Relaxed structures: U2PN2

Films of U2PN2 with (11-20) faces were cut to different thicknesses. Each has the bulk's composition, and bare surfaces. The in-plane lattice was held at the bulk's, and all atoms relaxed.

The (11-20) surface of U2PN2 (P-3m1), 3.7 Å film, spin-polarized, relaxed in PBEsol:
10
Lattice="6.4199 0 0 0 6.47 0 0 0 14.8677" pbc="T T F"
P 0 3.235 6.476
N 2.438 1.023 6.565
N 3.982 5.447 6.565
U 4.611 1.056 6.675
U 1.809 5.414 6.675
U 1.809 2.179 8.193
U 4.611 4.291 8.193
N 3.982 2.212 8.303
N 2.438 4.258 8.303
P 0 0 8.392

The (11-20) surface of U2PN2 (P-3m1), 5.6 Å film, spin-polarized, relaxed in PBEsol:
15
Lattice="6.4199 0 0 0 6.47 0 0 0 16.7355" pbc="T T F"
P 0 3.235 6.51
N 2.451 1.017 6.578
U 4.579 1.033 6.629
U 1.841 5.437 6.629
N 3.969 5.453 6.578
P 0 0 8.368
U 1.749 2.133 8.368
N 4.039 2.176 8.368
N 2.381 4.294 8.368
U 4.671 4.337 8.368
U 4.579 1.033 10.106
U 1.841 5.437 10.106
N 2.451 1.017 10.158
P 0 3.235 10.226
N 3.969 5.453 10.158

The (11-20) surface of U2PN2 (P-3m1), 7.5 Å film, spin-polarized, relaxed in PBEsol:
20
Lattice="6.4199 0 0 0 6.47 0 0 0 18.6032" pbc="T T F"
P 0 3.235 6.507
N 2.455 1.016 6.568
U 4.584 1.037 6.64
U 1.836 5.433 6.64
N 3.965 5.454 6.568
U 1.767 2.147 8.326
U 4.653 4.323 8.326
P 0 0 8.377
N 4.034 2.157 8.352
N 2.385 4.313 8.352
P 0 3.235 10.227
N 2.385 1.078 10.252
U 4.653 1.088 10.277
U 1.767 5.382 10.277
N 4.034 5.392 10.252
U 1.836 2.198 11.963
N 3.965 2.219 12.035
N 2.455 4.251 12.035
U 4.584 4.272 11.963
P 0 0 12.096
